Trigonal HfTi3Ge2C6 from first principles

This crystal was derived from HfTi3Si2C6 (P3m1; itself made from SiC by substitution) by replacing Si by Ge.

r2SCAN: meta-GGA DFT (our DFT code), gave the structure
HSE06: hybrid DFT (our DFT code), at the r2SCAN geometry

Computing times, on virtual CPUs of a shared AMD EPYC server
Method | k-points | One run
r2SCAN (our DFT code) | 9×9×2 | 76 s on 1 CPU
OFR2 (VASP) | 9×9×2 | not given
GLLB-SC (GPAW) | 9×9×2 | not given
B1WC (VASP) | 5×5×1 | not given
HSE06 (our DFT code) | 5×5×1 | 81 s on 1 CPU
One run is the wall time to compute the 12-atom cell from scratch, at fixed geometry with those k-points, plus any analysis of its bands, orbitals and charges, which differs between methods. Semilocal runs correct the energies, forces and stresses of HSE06 (our DFT code) for a coarse k-mesh, and a single run's time leaves them out.

The formation energy's elemental references include diamond-cubic C. For the thermal conductivity, force constants were fitted to randomly displaced supercells, with k-meshes of their own, for the phonons' Boltzmann equation with three-phonon, four-phonon and isotope scattering. The crystal is perfect, ordered and at its 0 K volume, and conduction and scattering by electrons are left out. With r2SCAN or PBEsol, half of about 90 measured crystals came within a fifth and nine in ten within a factor of 2, not counting the softest and most anharmonic, for which no value is given. A random alloy can conduct several times less than an ordered one, and tens of times less if its masses differ widely. A learned potential lacks long-range dipole forces, and is typically 10 to 25% from DFT. The HSE06 k-mesh is coarse, which can put its gap about 0.05 eV off.

The crystal is trigonal (P3m1). Its primitive cell in POSCAR format:
HfTi3Ge2C6
1.0
3.343 0 0
-1.6715 2.8952 0
0 0 16.3983
C Ge Ti Hf
6 2 3 1
Direct
0.3333 0.6667 0.8815
0.3333 0.6667 0.3672
0.6667 0.3333 0.7189
0 0 0.2059
0 0 0.5333
0.6667 0.3333 0.0389
0 0 0.3286
0.3333 0.6667 0.0018
0.6667 0.3333 0.8432
0.6667 0.3333 0.1652
0.3333 0.6667 0.4937
0 0 0.6678

Method | Band gap (eV) | Formation energy (eV/atom) | Volume per atom (Å³) | Mean lattice thermal conductivity at 300 K (W/(m K))
r2SCAN | 1.14 | −0.089 | 13.23 | 47.6
HSE06 | 1.58 | n/a | n/a | n/a

In r2SCAN the gap is indirect; the conduction edge is mainly Ti d and Hf d. PBEsol in our DFT code disagrees on the formation energy, giving 0.079 eV/atom.

At 0 K, r2SCAN finds no imaginary vibration at the zone centre.